Relaxed structures: Mn2V2O7

In Mn2V2O7, a fraction x of the V atoms was replaced by P. Every composition used one cell of 11 atoms with 2 of these sites, and the atoms and the lattice relaxed.

Mn2VPO7 (Cm), spin-polarized, relaxed in PBE (Quantum ESPRESSO):
{"group": "Cm", "cell": {"a": 6.495, "b": 8.653, "c": 4.867, "beta": 103.13}, "sites": [["Mn", "4b", 0.4961, 0.3093, 0.0014], ["O", "2a", 0.024, 0.5, 0.5339], ["O", "2a", 0.1161, 0, 0.2456], ["O", "2a", 0.4139, 0.5, 0.6704], ["O", "4b", 0.2249, 0.3525, 0.2254], ["O", "4b", 0.2634, 0.1676, 0.7965], ["P", "2a", 0.2222, 0.5, 0.4059], ["V", "2a", 0.255, 0, 0.5974]]}

Mn2P2O7 (C2/m), spin-polarized, relaxed in PBE (Quantum ESPRESSO):
{"group": "C2/m", "cell": {"a": 6.727, "b": 8.656, "c": 4.603, "beta": 103.35}, "sites": [["Mn", "4g", 0, 0.191, 0], ["O", "2d", 0, 0.5, 0.5], ["O", "4i", 0.1255, 0, 0.2921], ["O", "8j", 0.2234, 0.3523, 0.2243], ["P", "4i", 0.2153, 0.5, 0.4076]]}
